Relaxed structures: RuNiAgAl2

Films of RuNiAgAl2 with (110) faces were cut to different thicknesses. Each has the bulk's composition, and bare surfaces. The in-plane lattice was held at the bulk's, and all atoms relaxed.

The (110) surface of RuNiAgAl2 (I4mm), 4.2 Å film, relaxed in PBEsol (VASP):
10
Lattice="4.2111 0 0 -2.1055 7.5701 0 0 0 15.1042" pbc="T T F"
Al 2.106 0.036 6.445
Ru 0 1.466 6.457
Al 2.106 2.832 6.521
Ag 0 4.511 6.461
Ni 2.106 6.296 6.76
Ni 0 6.296 8.344
Ru 2.106 1.466 8.647
Al 0 2.832 8.583
Ag 2.106 4.511 8.643
Al 0 0.036 8.659

The (110) surface of RuNiAgAl2 (I4mm), 6.3 Å film, relaxed in PBEsol (VASP):
15
Lattice="4.2111 0 0 -2.1055 7.5701 0 0 0 17.2084" pbc="T T F"
Al 2.106 2.847 6.433
Ru 0 1.466 6.492
Ag 0 4.555 6.512
Al 0 7.525 6.516
Ni 2.106 6.294 6.724
Al 0 0.079 8.604
Ru 2.106 1.513 8.604
Al 0 2.847 8.604
Ag 2.106 4.507 8.604
Ni 0 6.239 8.604
Ni 2.106 6.294 10.484
Ru 0 1.466 10.716
Ag 0 4.555 10.697
Al 0 7.525 10.692
Al 2.106 2.847 10.775

The (110) surface of RuNiAgAl2 (I4mm), 8.4 Å film, relaxed in PBEsol (VASP):
20
Lattice="4.2111 0 0 -2.1055 7.5701 0 0 0 19.3126" pbc="T T F"
Al 2.106 2.848 6.43
Ru 0 1.452 6.468
Ag 0 4.555 6.514
Al 0 7.532 6.509
Ni 2.106 6.288 6.748
Al 0 2.84 8.544
Al 0 0.042 8.647
Ru 2.106 1.507 8.609
Ag 2.106 4.533 8.648
Ni 0 6.253 8.596
Al 2.106 0.042 10.666
Ru 0 1.507 10.703
Ag 0 4.533 10.664
Ni 2.106 6.253 10.717
Al 2.106 2.84 10.768
Ni 0 6.288 12.564
Ru 2.106 1.452 12.845
Ag 2.106 4.555 12.799
Al 2.106 7.532 12.804
Al 0 2.848 12.883
